Au2ScInS4 (P2221)

Au2ScInS4 was derived from AgInS2 (I-42d) by making a 2 + 2 superlattice of In and Sc (001) planes, then replacing Ag by Au.

How was it computed?
HSE06: hybrid DFT (VASP), gave the structure
r2SCAN: meta-GGA DFT (VASP), relaxed for itself
MACE-MPA-0: machine-learned potential, relaxed for itself

Computing times, on virtual CPUs of a shared Intel Xeon server
Method | k-points | One run
HSE06 (VASP) | 3×3×1 | 7.2 min on 12 CPUs
r2SCAN (VASP) | 5×5×2 | 3.6 min on 12 CPUs
sX-LDA (VASP) | 3×3×1 | 8.8 min on 8 CPUs
MACE-MPA-0 | n/a | under 1 s on 1 CPU
One run is the wall time to compute the 16-atom cell from scratch, at fixed geometry with those k-points, plus any analysis of its bands, orbitals and charges, which differs between methods. Semilocal runs correct the energies, forces and stresses of HSE06 (VASP) for a coarse k-mesh, and a single run's time leaves them out.

The formation energy's elemental references include the S8 molecule. The HSE06 k-mesh is coarse, which can put its gap about 0.1 eV off.

Where are the atoms?
data_Au2ScInS4
_symmetry_space_group_name_H-M 'P2221'
_symmetry_Int_Tables_number 17
_cell_length_a 5.829
_cell_length_b 11.998
_cell_length_c 5.665
_cell_angle_alpha 90
_cell_angle_beta 90
_cell_angle_gamma 90
loop_
_atom_site_label
_atom_site_fract_x
_atom_site_fract_y
_atom_site_fract_z
S1 0.1863 0 0
S2 0.2327 0.5 0
S3 0.2857 0.252 0.5227
Au1 0.5 0.0309 0.25
Au2 0 0.2941 0.25
Sc1 0 0.1513 0.75
In1 0.5 0.6 0.25

Sc has 4 S at 2.43 to 2.55 Å; In has 4 S at 2.42 to 2.52 Å.

What does the calculation predict?
Property | HSE06 | r2SCAN | MACE-MPA-0
Band gap (eV) | 2.32 | 1.38 | n/a
Formation energy (eV/atom) | −0.752 | −0.795 | −0.632
Volume per atom (Å³) | 24.77 | 24.48 | 25.46
Harmonic-mean electron mass (m_e) | n/a | 1.067 | n/a
Harmonic-mean hole mass (m_e) | n/a | 0.68 | n/a

In HSE06 the conduction edge is mainly Sc d. PBEsol in the program VASP disagrees on the harmonic-mean hole mass, giving 0.93 m_e. mBJ in the program VASP has no result, as it failed a test of convergence.

What is known of its stability?
At 0 K, MACE-MPA-0 finds a vibration that is very soft or unstable.